Relaxed structures: Ga2AlP2As

In Ga2AlP2As, every P atom was replaced by N or Sb. Each began in the structure of Ga2AlP2As, and the atoms and the lattice relaxed within its symmetry.

Ga2AlP2As (Imm2), relaxed in PBEsol (Quantum ESPRESSO):
{"group": "Imm2", "cell": {"a": 3.901, "b": 11.709, "c": 5.519}, "sites": [["Al", "2a", 0, 0, 0.9884], ["As", "2b", 0, 0.5, 0.7516], ["Ga", "4d", 0, 0.3286, 0.0058], ["P", "4d", 0, 0.1677, 0.7492]]}

Ga2AlP2As (Imm2), relaxed in mBEEF (VASP):
{"group": "Imm2", "cell": {"a": 3.921, "b": 11.714, "c": 5.539}, "sites": [["Al", "2a", 0, 0, 0.0105], ["As", "2b", 0, 0.5, 0.2501], ["Ga", "4d", 0, 0.328, 0.9942], ["P", "4d", 0, 0.167, 0.2505]]}

Ga2AlN2As (Imm2), relaxed in PBEsol (Quantum ESPRESSO):
{"group": "Imm2", "cell": {"a": 3.422, "b": 10.284, "c": 4.851}, "sites": [["Al", "2a", 0, 0, 0.085], ["As", "2b", 0, 0.5, 0.2469], ["Ga", "4d", 0, 0.3087, 0.9644], ["N", "4d", 0, 0.1705, 0.2447]]}

Ga2AlN2As (Imm2), relaxed in mBEEF (VASP):
{"group": "Imm2", "cell": {"a": 3.444, "b": 10.281, "c": 4.858}, "sites": [["Al", "2a", 0, 0, 0.0787], ["As", "2b", 0, 0.5, 0.2489], ["Ga", "4d", 0, 0.3091, 0.9684], ["N", "4d", 0, 0.1693, 0.2429]]}

Ga2AlSb2As (Imm2), relaxed in mBEEF (VASP):
{"group": "Imm2", "cell": {"a": 4.256, "b": 12.73, "c": 5.965}, "sites": [["Al", "2a", 0, 0, 0.0218], ["As", "2b", 0, 0.5, 0.7451], ["Ga", "4d", 0, 0.3443, 0.9903], ["Sb", "4d", 0, 0.1666, 0.7512]]}
